Trigonal Nb2Ru4Mo3 from first principles

This crystal was built from Nb2W4Mo3 (P-3m1) by replacing W by Ru.

Method
We optimised the atoms and lattice with plane-wave r2SCAN in our DFT code, keeping the symmetry. We then ran the hybrid HSE06 (our DFT code) on the result. For comparison we relaxed it with PBEsol (our DFT code) and the machine-learned potential PET-OMAD-S.

Computing times, on virtual CPUs of a shared AMD EPYC server
Method | k-points | One run
r2SCAN (our DFT code) | 8×8×4 | 41 s on 1 CPU
PBEsol (our DFT code) | 8×8×4 | 20 s on 1 CPU
TM (VASP) | 8×8×4 | not given
r2SCAN+SOC (our DFT code) | 8×8×4 | 41 s on 2 CPUs
HSE06 (our DFT code) | 8×8×4 | 57 s on 6 CPUs
HISS (our DFT code) | 8×8×4 | 54 s on 6 CPUs
PET-OMAD-S | n/a | under 1 s on 1 CPU
One run is the wall time to compute the 9-atom cell from scratch, at fixed geometry with those k-points, plus any analysis of its bands, orbitals and charges, which differs between methods.

HSE06 tends to make a metal's bands too wide and its moments too large, so a GGA is often nearer to measurement. The density of states is a broadened average over interpolated bands, and can be 20% or more from the value at the Fermi level itself.

Properties
Property | r2SCAN | HSE06 | PBEsol | PET-OMAD-S
Formation energy (eV/atom) | 0.033 | n/a | 0.076 | 0.069
Volume per atom (Å³) | 15.44 | n/a | 15.13 | 15.11
Bulk modulus (GPa) | n/a | n/a | 253 | 244
Density of states at E_F (states/eV per atom) | 0.94 | 0.66 | 1.05 | n/a
Shear modulus (GPa) | n/a | n/a | 79 | 60
Debye temperature from elasticity (K) | n/a | n/a | 369 | 321

It has no band gap in r2SCAN, and the states at the Fermi level are mainly Ru d and Mo d. It has none in HSE06 or HISS either.

Stability
At 0 K, PBEsol finds an imaginary vibration in a supercell of 288 atoms, which may only come from too few k-points, though PBEsol in the program VASP finds no imaginary vibration at the zone centre. In r2SCAN it is unstable against its elements.

Structure
data_Nb2Ru4Mo3
_symmetry_space_group_name_H-M 'P-3m1'
_symmetry_Int_Tables_number 164
_cell_length_a 4.424
_cell_length_b 4.424
_cell_length_c 8.201
_cell_angle_alpha 90
_cell_angle_beta 90
_cell_angle_gamma 120
loop_
_atom_site_label
_atom_site_fract_x
_atom_site_fract_y
_atom_site_fract_z
Nb1 0.3333 0.6667 0.2285
Mo1 0 0 0
Mo2 0.6667 0.3333 0.4606
Ru1 0 0 0.3116
Ru2 0.6667 0.3333 0.1025